Triclinic Be2Si2P3As from first principles

This crystal was built from Be2Si2P3As (C2) by rearranging the Be and Si atoms into a pattern of space group P1.

How was it computed?
HSE06: hybrid DFT (VASP), gave the structure
r2SCAN: meta-GGA DFT (VASP), relaxed for itself

Computing times, on virtual CPUs of a shared Intel Xeon server
Method | k-points | One run
HSE06 (VASP) | 3×3×2 | 5.7 min on 4 CPUs
r2SCAN (VASP) | 5×5×4 | 4.6 min on 2 CPUs
r2SCAN+rVV10 (VASP) | 5×5×4 | 7.9 min on 1 CPU
MGGAC (VASP) | 5×5×4 | 15 min on 1 CPU
MN15 (VASP) | 3×3×2 | 3.1 min on 6 CPUs
One run is the wall time to compute the 16-atom cell from scratch, at fixed geometry with those k-points, plus any analysis of its bands, orbitals and charges, which differs between methods. Semilocal runs correct the energies, forces and stresses of HSE06 (VASP) for a coarse k-mesh, and a single run's time leaves them out.

The formation energy's elemental references include orthorhombic P. The HSE06 k-mesh is coarse, which can put its gap about 0.05 eV off.

What does the calculation predict?
Method | Band gap (eV) | Formation energy (eV/atom) | Volume per atom (Å³)
HSE06 | 1.12 | −0.368 | 17.06
r2SCAN | 0.72 | −0.368 | 17.21

In HSE06 the gap is indirect; the valence edge is mainly P p and As p. MN15 typically makes a semiconductor's gap 1.1 eV too wide. The hybrid MN15 in the program VASP disagrees on the band gap, giving 2.57 eV. Local-orbital PBEsol+D3(BJ) in the program GPAW disagrees on the band gap, giving 0.35 eV.

What is known of its stability?
At 0 K, the machine-learned potential PET-OMat-S+D3(BJ) finds no imaginary vibration in a supercell of 64 atoms. In HSE06 another ordering, of space group C2, lies 43 meV/atom lower.

Where are the atoms?
The crystal is triclinic (P1). Its primitive cell in extended XYZ format, in Å:
16
Lattice="5.7531 -2.5783 -0.0026 3.4504 2.577 4.6102 -2.2966 -5.1446 4.6038" pbc="T T T"
Be 5.161 -2.627 3.965
Be -0.462 -5.094 4.042
Be 1.69 -2.636 5.184
Be 4.064 -5.24 6.331
Si 3.989 -2.521 0.602
Si 0.547 -2.638 1.818
Si 2.817 -0.081 2.731
Si 2.926 -5.198 2.952
P 4.672 -1.305 2.347
P 2.288 -1.422 6.9
P -0.026 -3.841 5.705
P 5.724 -1.383 5.71
P 4.541 -3.901 7.997
P 1.111 -1.318 3.533
As 3.49 -3.838 4.711
As 3.521 1.286 4.553